Relaxed structures: TiSO5

Biaxial strain was applied to TiSO5 in the (100) plane. Positive strain is tensile. The atoms and the rest of the lattice relaxed, so that the only stress is the imposed one.

TiSO5 (Pnma), -1.6% biaxial strain in the (100) plane, relaxed in PBE (VASP):
{"group": "Pnma", "cell": {"a": 11.324, "b": 5.219, "c": 6.543}, "sites": [["O", "4a", 0, 0, 0], ["O", "4c", 0.0939, 0.75, 0.3206], ["O", "4c", 0.2149, 0.25, 0.9791], ["O", "8d", 0.1266, 0.5163, 0.6336], ["S", "4c", 0.1563, 0.75, 0.5198], ["Ti", "4c", 0.0576, 0.25, 0.8416]]}

TiSO5 (Pnma), -0.8% biaxial strain in the (100) plane, relaxed in PBE (VASP):
{"group": "Pnma", "cell": {"a": 11.261, "b": 5.262, "c": 6.596}, "sites": [["O", "4a", 0, 0, 0], ["O", "4c", 0.092, 0.75, 0.3245], ["O", "4c", 0.215, 0.25, 0.9776], ["O", "8d", 0.1268, 0.5179, 0.635], ["S", "4c", 0.1557, 0.75, 0.5218], ["Ti", "4c", 0.057, 0.25, 0.8426]]}

TiSO5 (Pnma), +0.8% biaxial strain in the (100) plane, relaxed in PBE (VASP):
{"group": "Pnma", "cell": {"a": 11.138, "b": 5.347, "c": 6.703}, "sites": [["O", "4a", 0, 0, 0], ["O", "4c", 0.0882, 0.75, 0.3314], ["O", "4c", 0.2153, 0.25, 0.9738], ["O", "8d", 0.1275, 0.5212, 0.6369], ["S", "4c", 0.1545, 0.75, 0.5249], ["Ti", "4c", 0.0559, 0.25, 0.8449]]}

TiSO5 (Pnma), +1.6% biaxial strain in the (100) plane, relaxed in PBE (VASP):
{"group": "Pnma", "cell": {"a": 11.079, "b": 5.389, "c": 6.756}, "sites": [["O", "4a", 0, 0, 0], ["O", "4c", 0.0865, 0.75, 0.334], ["O", "4c", 0.2154, 0.25, 0.9716], ["O", "8d", 0.1278, 0.5228, 0.6372], ["S", "4c", 0.1539, 0.75, 0.5259], ["Ti", "4c", 0.0553, 0.25, 0.8461]]}

TiSO5 (Pnma), +1.6% biaxial strain in the (100) plane, other dimensions held, relaxed in PBE (VASP):
{"group": "Pnma", "cell": {"a": 11.199, "b": 5.389, "c": 6.756}, "sites": [["O", "4a", 0, 0, 0], ["O", "4c", 0.0857, 0.75, 0.3335], ["O", "4c", 0.2166, 0.25, 0.9685], ["O", "8d", 0.1284, 0.5228, 0.6362], ["S", "4c", 0.154, 0.75, 0.5243], ["Ti", "4c", 0.0559, 0.25, 0.8461]]}
